Trigonal InBNP from first principles

InBNP was derived from GaBNP (P3m1; itself made from BN by substitution) by replacing Ga by In.

How was it computed?
VASP relaxed the cell in PBEsol, with PBE PAW potentials (B, N, P, In_d), a 520 eV cutoff, Gaussian smearing of 0.02 eV. That geometry also served for the hybrid PBE0 (VASP). A copy was also relaxed with the machine-learned potential MACE-MPA-0 and PBE (ABINIT).

Computing times, on virtual CPUs of a shared server
Method | k-points | One run
PBEsol (VASP) | 10×10×5 | not given
PBE (ABINIT) | 10×10×5 | 2.5 min on 2 CPUs
r2SCAN (GPAW) | 10×10×5 | not given
PBE0 (VASP) | 6×6×3 | not given
MACE-MPA-0 | n/a | under 1 s on 1 CPU
One run is the wall time to compute the 4-atom cell from scratch, at fixed geometry with those k-points, plus any analysis of its bands, orbitals and charges, which differs between methods.

The formation energy's elemental references include orthorhombic P.

Where are the atoms?
data_InBNP
_symmetry_space_group_name_H-M 'P3m1'
_symmetry_Int_Tables_number 156
_cell_length_a 3.34
_cell_length_b 3.34
_cell_length_c 5.677
_cell_angle_alpha 90
_cell_angle_beta 90
_cell_angle_gamma 120
loop_
_atom_site_label
_atom_site_fract_x
_atom_site_fract_y
_atom_site_fract_z
B1 0 0 0.4568
N1 0 0 0.1866
P1 0.3333 0.6667 0.5824
In1 0.3333 0.6667 0.0242

In has 3 N at 2.14 and 1 P at 2.51 Å; B has 1 N at 1.53 and 3 P at 2.06 Å.

What is known of its stability?
At 0 K, PBEsol finds no imaginary vibration at the zone centre.

What does the calculation predict?
Band gap (eV): PBEsol gives 0.00, PBE0 gives 1.41, PBE gives 0.00
Formation energy (eV/atom): PBEsol gives −0.201, MACE-MPA-0 gives −0.100
Volume per atom (Å³): PBEsol gives 13.71, MACE-MPA-0 gives 14.21, PBE gives 14.14
Bulk modulus (GPa): PBEsol gives 136, MACE-MPA-0 gives 76
Highest TO phonon at Γ (cm⁻¹): PBEsol gives 927, MACE-MPA-0 gives 548

It has no band gap in PBEsol.